Relaxed structures: In2Ga2N3As

One point defect at a time was put into In2Ga2N3As: As-on-Ga antisite (site 1 of 2); In vacancy (next to 2 N); F interstitial. The perfect cell has 32 atoms. Its lattice was held, and the atoms relaxed.

In2Ga2N3As (Cm), relaxed in r2SCAN:
{"group": "Cm", "cell": {"a": 13.411, "b": 3.435, "c": 6.243, "beta": 117.05}, "sites": [["As", "2a", 0.0797, 0, 0.4324], ["Ga", "2a", 0.2786, 0, 0.6069], ["Ga", "2a", 0.4939, 0.5, 0.6892], ["In", "2a", 0.24, 0.5, 0.0732], ["In", "2a", 0.4789, 0, 0.1166], ["N", "2a", 0.0504, 0.5, 0.8721], ["N", "2a", 0.301, 0, 0.9477], ["N", "2a", 0.3276, 0.5, 0.5119]]}

A neutral As-on-Ga antisite (site 1 of 2) in In2Ga2N3As (Cm), 32-atom cell, relaxed in r2SCAN:
32
Lattice="0 -6.869 0 2.9655 -3.4345 -5.4938 10.5795 3.4345 5.5459" pbc="T T T"
In 2.776 -8.586 -4.623
In 2.823 -5.152 -4.632
N 4.67 -5.152 -3.585
N 4.592 -8.586 -3.454
In 4.714 -6.855 -2.166
In 4.714 -3.448 -2.166
Ga 1.007 -6.895 -1.67
Ga 1.007 -3.408 -1.67
Ga 7.742 -5.152 -1.604
Ga 7.692 -1.717 -1.583
N 6.755 -6.855 -1.21
N 6.755 -3.449 -1.21
N 2.835 -7.023 -0.892
N 2.835 -3.281 -0.892
N 9.502 -1.717 -0.767
N 9.53 -5.152 -0.747
As 2.713 -5.152 0.307
Ga 9.611 -3.436 0.301
Ga 2.922 -1.717 0.28
Ga 9.611 0.002 0.301
In 6.565 -3.465 0.922
In 6.565 0.03 0.922
As 4.778 -5.152 1.526
As 11.659 -3.413 1.517
As 4.924 -1.717 1.55
As 11.659 -0.021 1.517
N 8.436 -3.445 1.933
N 8.436 0.011 1.933
In 8.552 -1.717 3.293
In 8.55 1.717 3.304
N 10.621 -1.717 4.279
N 10.586 1.717 4.272

A neutral As-on-Ga antisite (site 1 of 2) in In2Ga2N3As (Cm), 32-atom cell, relaxed in PBEsol:
32
Lattice="0 -6.8306 0 2.9505 -3.4153 -5.4859 10.5742 3.4153 5.5638" pbc="T T T"
In 2.762 -8.538 -4.586
In 2.814 -5.123 -4.615
N 4.663 -5.123 -3.578
N 4.575 -8.538 -3.43
In 4.713 -6.814 -2.156
In 4.713 -3.432 -2.156
Ga 0.985 -6.852 -1.657
Ga 0.985 -3.394 -1.657
Ga 7.733 -5.123 -1.583
Ga 7.689 -1.708 -1.57
N 6.75 -6.819 -1.198
N 6.75 -3.427 -1.198
N 2.824 -6.957 -0.885
N 2.824 -3.289 -0.885
N 9.504 -1.708 -0.767
N 9.526 -5.123 -0.745
As 2.692 -5.123 0.267
Ga 9.601 -3.416 0.307
Ga 2.901 -1.708 0.272
Ga 9.601 0.001 0.307
In 6.576 -3.443 0.935
In 6.576 0.027 0.935
As 4.769 -5.123 1.521
As 11.629 -3.387 1.55
As 4.895 -1.708 1.553
As 11.629 -0.028 1.55
N 8.438 -3.423 1.946
N 8.438 0.008 1.946
In 8.548 -1.708 3.317
In 8.541 1.708 3.322
N 10.604 -1.708 4.321
N 10.57 1.708 4.299

A neutral In vacancy (next to 2 N) in In2Ga2N3As (Cm), 32-atom cell, relaxed in r2SCAN:
31
Lattice="0 -6.869 0 2.9655 -3.4345 -5.4938 10.5795 3.4345 5.5459" pbc="T T T"
In 2.815 -8.623 -4.621
In 2.815 -5.115 -4.621
N 4.66 -8.603 -3.59
N 4.66 -5.135 -3.59
In 4.8 -6.869 -2.244
In 4.721 -3.435 -2.197
Ga 7.712 -5.143 -1.682
Ga 7.712 -1.726 -1.682
Ga 0.992 -6.869 -1.614
N 6.847 -6.869 -1.584
Ga 1.009 -3.434 -1.596
N 6.721 -3.434 -1.235
N 2.789 -6.869 -0.794
N 9.454 -5.159 -0.695
N 2.848 -3.435 -0.71
N 9.454 -1.71 -0.695
Ga 9.522 -3.435 0.339
Ga 2.978 -5.198 0.351
Ga 2.978 -1.671 0.351
Ga 9.307 0 0.402
In 6.508 -3.435 0.895
As 5.136 -5.625 1.426
As 5.136 -1.244 1.426
As 11.632 -3.435 1.542
As 11.563 0 1.551
N 8.365 -3.435 1.977
N 8.355 0 2.062
In 8.438 -1.693 3.305
In 8.438 1.693 3.305
N 10.591 -1.722 4.299
N 10.591 1.722 4.299

A neutral In vacancy (next to 2 N) in In2Ga2N3As (Cm), 32-atom cell, relaxed in PBEsol:
31
Lattice="0 -6.8306 0 2.9505 -3.4153 -5.4859 10.5742 3.4153 5.5638" pbc="T T T"
In 2.807 -8.584 -4.605
In 2.807 -5.077 -4.605
N 4.65 -8.554 -3.576
N 4.65 -5.107 -3.576
In 4.774 -6.831 -2.222
In 4.709 -3.415 -2.182
Ga 7.698 -5.113 -1.674
Ga 7.698 -1.717 -1.674
Ga 0.988 -6.831 -1.605
N 6.823 -6.831 -1.556
Ga 1.006 -3.415 -1.583
N 6.711 -3.415 -1.226
N 2.792 -6.831 -0.793
N 9.446 -5.132 -0.691
N 2.846 -3.415 -0.709
N 9.446 -1.699 -0.691
Ga 9.511 -3.415 0.347
Ga 2.981 -5.165 0.357
Ga 2.981 -1.666 0.357
Ga 9.278 0 0.408
In 6.511 -3.415 0.906
As 5.142 -5.59 1.427
As 5.142 -1.24 1.427
As 11.61 -3.415 1.567
As 11.519 0 1.58
N 8.366 -3.415 1.99
N 8.324 0 2.071
In 8.434 -1.685 3.325
In 8.434 1.685 3.325
N 10.575 -1.713 4.323
N 10.575 1.713 4.323

A neutral F interstitial in In2Ga2N3As (Cm), 32-atom cell, relaxed in r2SCAN:
33
Lattice="0 -6.869 0 2.9655 -3.4345 -5.4938 10.5795 3.4345 5.5459" pbc="T T T"
In 2.698 -8.534 -4.611
In 2.747 -5.1 -4.595
N 4.582 -8.534 -3.685
N 4.602 -5.1 -3.593
In 4.777 -6.836 -2.303
In 4.777 -3.364 -2.303
Ga 7.718 -1.665 -1.608
Ga 7.764 -5.1 -1.521
N 6.8 -6.799 -1.204
N 6.8 -3.4 -1.204
F 4.676 -1.665 -1.002
N 2.609 -6.796 -0.777
N 2.609 -3.403 -0.777
N 9.552 -5.1 -0.699
N 9.508 -1.665 -0.743
Ga 2.742 -5.1 0.215
Ga 2.853 -1.665 0.189
Ga 9.579 -3.374 0.349
Ga 9.579 0.044 0.349
In 6.495 -3.34 0.9
In 6.495 0.01 0.9
As 4.796 -5.1 1.499
As 11.594 -3.365 1.587
As 11.594 0.034 1.587
As 4.778 -1.665 1.664
N 8.358 -3.381 1.944
N 8.358 0.05 1.944
In 8.443 -1.665 3.312
In 8.446 1.769 3.304
Ga 11.433 -3.376 3.938
Ga 11.433 0.046 3.938
N 10.429 -1.665 4.29
N 10.449 1.769 4.3

A neutral F interstitial in In2Ga2N3As (Cm), 32-atom cell, relaxed in PBEsol:
33
Lattice="0 -6.8306 0 2.9505 -3.4153 -5.4859 10.5742 3.4153 5.5638" pbc="T T T"
In 2.694 -8.487 -4.596
In 2.741 -5.071 -4.595
N 4.574 -8.487 -3.668
N 4.597 -5.071 -3.604
In 4.743 -6.788 -2.281
In 4.743 -3.355 -2.281
Ga 7.689 -1.656 -1.579
Ga 7.746 -5.071 -1.493
N 6.774 -6.757 -1.181
N 6.774 -3.386 -1.181
F 4.695 -1.656 -0.962
N 2.631 -6.754 -0.803
N 2.631 -3.388 -0.803
N 9.543 -5.071 -0.692
N 9.492 -1.656 -0.736
Ga 2.742 -5.071 0.213
Ga 2.846 -1.656 0.178
Ga 9.558 -3.354 0.353
Ga 9.558 0.042 0.353
In 6.493 -3.319 0.925
In 6.493 0.007 0.925
As 4.775 -5.071 1.522
As 11.565 -3.341 1.605
As 11.565 0.03 1.605
As 4.748 -1.656 1.68
N 8.356 -3.361 1.96
N 8.356 0.049 1.96
In 8.44 -1.656 3.332
In 8.441 1.759 3.321
Ga 11.429 -3.354 3.958
Ga 11.429 0.043 3.958
N 10.425 -1.656 4.315
N 10.449 1.759 4.315
